Relaxed structures: RbTl2TaSe4

In RbTl2TaSe4, every Rb atom was replaced by Na, K or Cs. Each began in the structure of RbTl2TaSe4, and the atoms and the lattice relaxed within its symmetry.

RbTl2TaSe4 (I-42m), relaxed in GAM (VASP):
{"group": "I-42m", "cell": {"a": 8.22, "c": 8.661}, "sites": [["Rb", "2a", 0, 0, 0], ["Se", "8i", 0.172, 0.172, 0.3441], ["Ta", "2b", 0, 0, 0.5], ["Tl", "4c", 0, 0.5, 0]]}

RbTl2TaSe4 (I-42m), relaxed in optB88-vdW (SIESTA):
{"group": "I-42m", "cell": {"a": 7.985, "c": 8.336}, "sites": [["Rb", "2a", 0, 0, 0], ["Se", "8i", 0.1784, 0.1784, 0.3372], ["Ta", "2b", 0, 0, 0.5], ["Tl", "4c", 0, 0.5, 0]]}

NaTl2TaSe4 (I-42m), relaxed in GAM (VASP):
{"group": "I-42m", "cell": {"a": 8.38, "c": 7.583}, "sites": [["Na", "2a", 0, 0, 0], ["Se", "8i", 0.1659, 0.1659, 0.3157], ["Ta", "2b", 0, 0, 0.5], ["Tl", "4c", 0, 0.5, 0]]}

NaTl2TaSe4 (I-42m), relaxed in r2SCAN (VASP):
{"group": "I-42m", "cell": {"a": 8.08, "c": 7.293}, "sites": [["Na", "2a", 0, 0, 0], ["Se", "8i", 0.172, 0.172, 0.3099], ["Ta", "2b", 0, 0, 0.5], ["Tl", "4c", 0, 0.5, 0]]}

KTl2TaSe4 (I-42m), relaxed in PBEsol (GPAW):
{"group": "I-42m", "cell": {"a": 7.8, "c": 7.923}, "sites": [["K", "2a", 0, 0, 0], ["Se", "8i", 0.1816, 0.1816, 0.3331], ["Ta", "2b", 0, 0, 0.5], ["Tl", "4c", 0, 0.5, 0]]}

KTl2TaSe4 (I-42m), relaxed in GAM (VASP):
{"group": "I-42m", "cell": {"a": 8.243, "c": 8.35}, "sites": [["K", "2a", 0, 0, 0], ["Se", "8i", 0.1708, 0.1708, 0.3369], ["Ta", "2b", 0, 0, 0.5], ["Tl", "4c", 0, 0.5, 0]]}

CsTl2TaSe4 (I-42m), relaxed in GAM (VASP):
{"group": "I-42m", "cell": {"a": 8.244, "c": 9.071}, "sites": [["Cs", "2a", 0, 0, 0], ["Se", "8i", 0.1718, 0.1718, 0.3518], ["Ta", "2b", 0, 0, 0.5], ["Tl", "4c", 0, 0.5, 0]]}

CsTl2TaSe4 (I-42m), relaxed in r2SCAN (VASP):
{"group": "I-42m", "cell": {"a": 7.986, "c": 8.749}, "sites": [["Cs", "2a", 0, 0, 0], ["Se", "8i", 0.1774, 0.1774, 0.348], ["Ta", "2b", 0, 0, 0.5], ["Tl", "4c", 0, 0.5, 0]]}

CsTl2TaSe4 (I-42m), relaxed in optB88-vdW (SIESTA):
{"group": "I-42m", "cell": {"a": 8.008, "c": 8.666}, "sites": [["Cs", "2a", 0, 0, 0], ["Se", "8i", 0.178, 0.178, 0.3438], ["Ta", "2b", 0, 0, 0.5], ["Tl", "4c", 0, 0.5, 0]]}

KTl2TaSe4 (I-42m), held on the lattice of RbTl2TaSe4, relaxed in PBEsol (GPAW):
{"group": "I-42m", "cell": {"a": 7.794, "c": 8.215}, "sites": [["K", "2a", 0, 0, 0], ["Se", "8i", 0.1811, 0.1811, 0.3374], ["Ta", "2b", 0, 0, 0.5], ["Tl", "4c", 0, 0.5, 0]]}

KTl2TaSe4 (I-42m), held on the lattice of RbTl2TaSe4, relaxed in GAM (VASP):
{"group": "I-42m", "cell": {"a": 8.221, "c": 8.659}, "sites": [["K", "2a", 0, 0, 0], ["Se", "8i", 0.1709, 0.1709, 0.3416], ["Ta", "2b", 0, 0, 0.5], ["Tl", "4c", 0, 0.5, 0]]}

KTl2TaSe4 (I-42m), held on the lattice of RbTl2TaSe4, relaxed in r2SCAN (VASP):
{"group": "I-42m", "cell": {"a": 7.955, "c": 8.378}, "sites": [["K", "2a", 0, 0, 0], ["Se", "8i", 0.1767, 0.1767, 0.338], ["Ta", "2b", 0, 0, 0.5], ["Tl", "4c", 0, 0.5, 0]]}
